Relaxed structures: Ti4RhPd

In Ti4RhPd, every Rh atom was replaced by Ni, Ir or Pt. Each began in the structure of Ti4RhPd, and the atoms and the lattice relaxed within its symmetry.

Ti4RhPd (P4/mmm), relaxed in AM05 (VASP):
{"group": "P4/mmm", "cell": {"a": 3.05, "c": 9.785}, "sites": [["Pd", "1d", 0.5, 0.5, 0.5], ["Rh", "1a", 0, 0, 0], ["Ti", "2g", 0, 0, 0.3333], ["Ti", "2h", 0.5, 0.5, 0.1596]]}

Ti4RhPd (P4/mmm), relaxed in mBEEF (VASP):
{"group": "P4/mmm", "cell": {"a": 3.043, "c": 10.009}, "sites": [["Pd", "1d", 0.5, 0.5, 0.5], ["Rh", "1a", 0, 0, 0], ["Ti", "2g", 0, 0, 0.3335], ["Ti", "2h", 0.5, 0.5, 0.1588]]}

Ti4NiPd (P4/mmm), relaxed in mBEEF (VASP):
{"group": "P4/mmm", "cell": {"a": 3.017, "c": 9.946}, "sites": [["Ni", "1a", 0, 0, 0], ["Pd", "1d", 0.5, 0.5, 0.5], ["Ti", "2g", 0, 0, 0.3301], ["Ti", "2h", 0.5, 0.5, 0.151]]}

Ti4IrPd (P4/mmm), relaxed in PBEsol (our DFT code):
{"group": "P4/mmm", "cell": {"a": 3.052, "c": 9.8}, "sites": [["Ir", "1a", 0, 0, 0], ["Pd", "1d", 0.5, 0.5, 0.5], ["Ti", "2g", 0, 0, 0.3332], ["Ti", "2h", 0.5, 0.5, 0.1605]]}

Ti4IrPd (P4/mmm), relaxed in mBEEF (VASP):
{"group": "P4/mmm", "cell": {"a": 3.033, "c": 10.053}, "sites": [["Ir", "1a", 0, 0, 0], ["Pd", "1d", 0.5, 0.5, 0.5], ["Ti", "2g", 0, 0, 0.3328], ["Ti", "2h", 0.5, 0.5, 0.1581]]}

Ti4IrPd (P4/mmm), relaxed in HSE06 (our DFT code):
{"group": "P4/mmm", "cell": {"a": 3.016, "c": 10.228}, "sites": [["Ir", "1a", 0, 0, 0], ["Pd", "1d", 0.5, 0.5, 0.5], ["Ti", "2g", 0, 0, 0.3303], ["Ti", "2h", 0.5, 0.5, 0.1583]]}

Ti4PtPd (P4/mmm), relaxed in PBEsol (our DFT code):
{"group": "P4/mmm", "cell": {"a": 3.111, "c": 9.632}, "sites": [["Pd", "1d", 0.5, 0.5, 0.5], ["Pt", "1a", 0, 0, 0], ["Ti", "2g", 0, 0, 0.3347], ["Ti", "2h", 0.5, 0.5, 0.1631]]}

Ti4PtPd (P4/mmm), relaxed in AM05 (VASP):
{"group": "P4/mmm", "cell": {"a": 3.11, "c": 9.621}, "sites": [["Pd", "1d", 0.5, 0.5, 0.5], ["Pt", "1a", 0, 0, 0], ["Ti", "2g", 0, 0, 0.3347], ["Ti", "2h", 0.5, 0.5, 0.1629]]}

Ti4PtPd (P4/mmm), relaxed in mBEEF (VASP):
{"group": "P4/mmm", "cell": {"a": 3.102, "c": 9.793}, "sites": [["Pd", "1d", 0.5, 0.5, 0.5], ["Pt", "1a", 0, 0, 0], ["Ti", "2g", 0, 0, 0.3347], ["Ti", "2h", 0.5, 0.5, 0.1616]]}

Ti4PtPd (P4/mmm), relaxed in HSE06 (our DFT code):
{"group": "P4/mmm", "cell": {"a": 3.093, "c": 9.918}, "sites": [["Pd", "1d", 0.5, 0.5, 0.5], ["Pt", "1a", 0, 0, 0], ["Ti", "2g", 0, 0, 0.3339], ["Ti", "2h", 0.5, 0.5, 0.1634]]}
